Computed properties of K2CsI2Br (Immm)

This crystal was built from K2NaI3 (Immm) by replacing 33.3% of the I by Br in an ordered pattern, then replacing Na by Cs.

Method
The geometry is from r2SCAN (our DFT code, 500 eV cutoff) under symmetry constraints. Single-point runs followed with the hybrid HSE06 (Quantum ESPRESSO). Values from PBEsol (our DFT code) follow a separate relaxation.

Computing times, on virtual CPUs of a shared AMD EPYC server
Method | k-points | One run
r2SCAN (our DFT code) | 6×6×6 | 74 s on 1 CPU
PBEsol (our DFT code) | 6×6×6 | 38 s on 1 CPU
MS2 (GPAW) | 6×6×6 | not given
TASK (VASP) | 6×6×6 | not given
HSE12 (VASP) | 3×3×3 | not given
HSE06 (Quantum ESPRESSO) | 3×3×3 | not given
HSE06+BSE (VASP) | 5×5×5 | not given
One run is the wall time to compute the 6-atom cell from scratch, at fixed geometry with those k-points, plus any analysis of its bands, orbitals and charges, which differs between methods. The time of a method with +BSE in its name includes its semilocal bands and screening, but not the run whose gap it borrows.

Spin-orbit coupling is left out of the properties listed below, though the crystal holds I. The formation energy's elemental references include the Br2 molecule and the I2 molecule.

Structure
The crystal is orthorhombic (Immm). Its primitive cell in extended XYZ format, in Å:
6
Lattice="-5.0392 0 0 0 7.1661 0 2.5196 -3.583 -7.6599" pbc="T T T"
Cs 0 0 0
K -2.52 3.583 -2.367
K 0 0 -5.292
Br 0 3.583 0
I 0 3.583 -4.839
I -2.52 0 -2.821

Properties
Band gap (eV): r2SCAN gives 4.31, HSE06 gives 4.80, PBEsol gives 3.70
Formation energy (eV/atom): r2SCAN gives −1.909, PBEsol gives −1.710
Volume per atom (Å³): r2SCAN gives 46.10, PBEsol gives 44.20
Mean static permittivity: r2SCAN gives 5.4, PBEsol gives 5.9
Bulk modulus (GPa): PBEsol gives 12
Harmonic-mean electron mass (m_e): r2SCAN gives 0.375, PBEsol gives 0.346

In r2SCAN the gap is direct; the valence edge is mainly I p; the conduction edge is mainly K s and Cs s. TASK in the program VASP disagrees on the harmonic-mean electron mass, giving 0.626 m_e. Excitons were added by the Bethe-Salpeter equation (HSE06+BSE, in VASP), on r2SCAN bands moved rigidly to the gap of HSE06. In tests, such excitons' binding energies lay 10 to 90% above those of published calculations. The ions are held still. In a polar crystal their screening weakens the real binding, at times severalfold if it is well under 1 eV. The equation's k-mesh and limited bands can put its refractive index 5% off, or 10% near the absorption edge. HSE06's gap is often 1 to 3 eV too narrow in a wide-gap crystal, and about 1 eV in a thin film, which puts the excitons too low by as much, and an index up to 15% too high. In HSE06+BSE, the lowest direct exciton's binding energy is 0.78 eV, the lowest bright exciton's energy is 4.01 eV and the mean refractive index at 589 nm is 1.85. The binding energy counts from the smallest direct gap, and that exciton is bright.

Stability
At 0 K, r2SCAN finds no imaginary vibration at the zone centre.